PtPdGe2Si2 (R-3m)

This crystal was built from RuNiGe2Si2 (R-3m; itself made from CoNiSi4 by substitution) by replacing Ni by Pd, then replacing Ru by Pt.

How was it computed?
The geometry is from r2SCAN (VASP, 500 eV cutoff) under symmetry constraints. Values from PBEsol (GPAW) and the machine-learned potential MACE-MPA-0 follow a separate relaxation.

Computing times, on virtual CPUs of a shared Intel Xeon server
Method | k-points | One run
r2SCAN (VASP) | 10×10×10 | not given
r2SCAN (GPAW) | 10×10×10 | 10 min on 8 CPUs
PBEsol (GPAW) | 10×10×10 | 2.2 min on 8 CPUs
r2SCAN-L (VASP) | 10×10×10 | not given
SCAN (VASP) | 10×10×10 | not given
HSE06 (VASP) | 8×8×8 | not given
MACE-MPA-0 | n/a | under 1 s on 1 CPU
PBEsol+DMFT (w2dynamics) | 10×10×10 | not given
One run is the wall time to compute the 6-atom cell from scratch, at fixed geometry with those k-points, plus any analysis of its bands, orbitals and charges, which differs between methods. HSE06 (VASP) takes its exact exchange from every second k-point along each axis. DMFT's k-points and times are for primitive cells, which can have fewer atoms, and one run covers its bands and all the iterations of its loop.

The density of states is a broadened average over interpolated bands, and can be 20% or more from the value at the Fermi level itself.

Where are the atoms?
{"space_group": "R-3m (No. 166, hexagonal axes)", "abc_angstrom": [4.198, 4.198, 20.153], "angles": [90, 90, 120], "sites": [["Si", "6c", 0, 0, 0.1275], ["Pd", "3b", 0, 0, 0.5], ["Ge", "6c", 0, 0, 0.3751], ["Pt", "3a", 0, 0, 0]]}

What does the calculation predict?
Property | r2SCAN | PBEsol | MACE-MPA-0
Formation energy (eV/atom) | −0.204 | −0.306 | −0.240
Volume per atom (Å³) | 17.09 | 16.98 | 17.59
Bulk modulus (GPa) | n/a | n/a | 122
Density of states at E_F (states/eV per atom) | 0.32 | 0.36 | n/a

It has no band gap in r2SCAN. It has none in HSE06 either. Dynamical mean-field theory (PBEsol+DMFT in w2dynamics; U = 5.1 eV and J = 0.7 eV on Pd d) describes the paramagnet at 600 K. Such results depend on U and J. The paramagnet is a Fermi liquid. It has a mass enhancement of 1.0 and no large unscreened d moment.

What is known of its stability?
At 0 K, MACE-MPA-0 finds it unstable, with imaginary vibration in a supercell of 24 atoms (down to 25i cm⁻¹).